Computed properties of Cd4Hg3Se3Te4 (R3m)

The starting structure is that of CdTe (F-43m), with 3/7 of the Te replaced by Se and 3/7 of the Cd replaced by Hg in one ordered arrangement.

How was it computed?
r2SCAN: meta-GGA DFT (VASP), gave the structure
HSE06: hybrid DFT (VASP), at the r2SCAN geometry
PBEsol: plane-wave DFT (VASP), relaxed for itself
PET-OMAD-S: machine-learned potential, relaxed for itself

Computing times, on virtual CPUs of a shared AMD EPYC server
Method | k-points | One run
r2SCAN (VASP) | 6×6×6 | 7.4 min on 16 CPUs
PBEsol (VASP) | 6×6×6 | 3.1 min on 6 CPUs
HSE06 (VASP) | 4×4×4 | 69 min on 16 CPUs
PET-OMAD-S | n/a | under 1 s on 1 CPU
One run is the wall time to compute the 14-atom cell from scratch, at fixed geometry with those k-points, plus any analysis of its bands, orbitals and charges, which differs between methods.

Spin-orbit coupling is left out of the properties listed below, though the crystal holds Hg and Te.

Where are the atoms?
data_Cd4Hg3Se3Te4
_symmetry_space_group_name_H-M 'R3m'
_symmetry_Int_Tables_number 160
_cell_length_a 4.523
_cell_length_b 4.523
_cell_length_c 77.353
_cell_angle_alpha 90
_cell_angle_beta 90
_cell_angle_gamma 120
loop_
_atom_site_label
_atom_site_fract_x
_atom_site_fract_y
_atom_site_fract_z
Se1 0 0 0.4664
Se2 0 0 0.8943
Se3 0 0 0.6051
Cd1 0 0 0.9983
Cd2 0 0 0.1428
Cd3 0 0 0.5705
Cd4 0 0 0.2815
Te1 0 0 0.0349
Te2 0 0 0.7517
Te3 0 0 0.1796
Te4 0 0 0.3183
Hg1 0 0 0.7151
Hg2 0 0 0.4317
Hg3 0 0 0.8596

What does the calculation predict?
Property | Method and value
Band gap (eV) | r2SCAN gives 0.00, HSE06 gives 0.39, PBEsol gives 0.00
Formation energy (eV/atom) | r2SCAN gives −0.454, PBEsol gives −0.326, PET-OMAD-S gives −0.327
Volume per atom (Å³) | r2SCAN gives 32.63, PBEsol gives 31.80, PET-OMAD-S gives 31.73
Bulk modulus (GPa) | PET-OMAD-S gives 45

It has no band gap in r2SCAN.

What is known of its stability?
At 0 K, PET-OMAD-S finds no imaginary vibration at the zone centre.